Orthorhombic SnSrHf2O6 from first principles

SnSrHf2O6 was built from BaSrHf2O6 (Amm2; itself made from BaTiO3 by substitution) by replacing Ba by Sn.

Our DFT code relaxed the cell in PBE, with our DFT code's soft PAW datasets, plane waves to 420 eV, Gaussian smearing of 0.02 eV. That geometry also served for the hybrid HSE06@PBE (GPAW). A copy was also relaxed with the machine-learned potential SevenNet-l3i5 and r2SCAN (our DFT code).

Computing times, on virtual CPUs of a shared Intel Xeon (Granite Rapids) server
Method | k-points | One run
PBE (our DFT code) | 3×6×6 | 25 s on 1 CPU
r2SCAN (our DFT code) | 3×6×6 | 45 s on 1 CPU
HSE06@PBE (GPAW) | 2×3×3 | not given
SevenNet-l3i5 | n/a | under 1 s on 1 CPU
One run is the wall time to compute the 10-atom cell from scratch, at fixed geometry with those k-points, plus any analysis of its bands, orbitals and charges, which differs between methods.

A machine-learned potential finds that this structure, once disturbed, distorts and gains at least 33 meV per atom. The HSE06@PBE k-mesh misses a band edge, which was reached by a step of 0.48 eV along the PBE bands.

Band gap (eV): PBE gives 3.43, HSE06@PBE gives 4.50, r2SCAN gives 3.83
Formation energy (eV/atom): PBE gives −2.873, SevenNet-l3i5 gives −2.935, r2SCAN gives −3.134
Volume per atom (Å³): PBE gives 14.53, SevenNet-l3i5 gives 14.42, r2SCAN gives 14.16
Highest TO phonon at Γ (cm⁻¹): PBE gives 739, SevenNet-l3i5 gives 715

In PBE the gap is direct; the valence edge is mainly O p and Sn s; the conduction edge is mainly Sn p and O p.

At 0 K, PBE finds it unstable, with imaginary vibration at the zone centre (down to 91i cm⁻¹).

The crystal is orthorhombic (Amm2). Its primitive cell in POSCAR format:
SnSrHf2O6
1.0
8.28 0 0
0 2.9314 2.9929
0 -2.9314 2.9929
O Sr Sn Hf
6 1 1 2
Direct
0.2438 0.988 0.4592
0.2438 0.4592 0.988
0 0.4791 0.4791
0.7562 0.988 0.4592
0.7562 0.4592 0.988
0.5 0.4517 0.4517
0 0.0337 0.0337
0.5 0.0894 0.0894
0.2475 0.5057 0.5057
0.7525 0.5057 0.5057

Sr has 5 O at 2.67 to 2.70 Å; Hf has 6 O at 2.03 to 2.18 Å.